Relaxed structures: ZrO2

In ZrO2, one Zr atom in 8 was replaced by Sc, Ti or Cu. All runs used one cell of 24 atoms, in which the atoms and the lattice relaxed.

Sc substituting for Zr in ZrO2 (P42/nmc), 1 in 8, spin-polarized, relaxed in PBEsol (VASP):
{"group": "I-4m2", "cell": {"a": 7.207, "c": 10.244}, "sites": [["O", "8i", 0, 0.2426, 0.4004], ["O", "8i", 0, 0.2496, 0.1477], ["O", "8i", 0, 0.2511, 0.8984], ["O", "8i", 0, 0.2516, 0.6495], ["Sc", "2c", 0, 0.5, 0.25], ["Zr", "2d", 0, 0.5, 0.75], ["Zr", "4e", 0, 0, 0.2493], ["Zr", "8g", 0.25, 0.25, 0.5]]}

Cu substituting for Zr in ZrO2 (P42/nmc), 1 in 8, spin-polarized, relaxed in PBEsol (VASP):
24
Lattice="-7.3417 0 0 0 -0.1316 -7 -3.6709 -5.0747 3.4063" pbc="T T T"
Cu -1.844 -2.345 -5.37
O -7.399 -1.706 -5.249
O -3.631 -1.706 -5.249
O -9.186 -3.555 -3.865
O -5.515 -1.101 -3.631
O -5.515 -3.748 -3.409
O -1.844 -1.06 -3.394
O -7.631 -4.149 -1.86
O -3.399 -4.149 -1.86
Zr -9.186 -2.634 -1.892
Zr -5.515 -2.498 -1.848
O -7.312 -1.56 -1.741
O -3.718 -1.56 -1.741
O -5.515 -3.635 -0.226
Zr -7.345 -5.134 -0.061
Zr -3.685 -5.134 -0.061
Zr -7.344 -0.016 0.005
Zr -3.686 -0.016 0.005
O -9.186 -3.614 0.111
O -1.844 -1.113 0.06
O -5.515 -0.998 0.077
O -7.01 -4.154 1.671
O -4.02 -4.154 1.671
Zr -5.515 -2.608 1.681
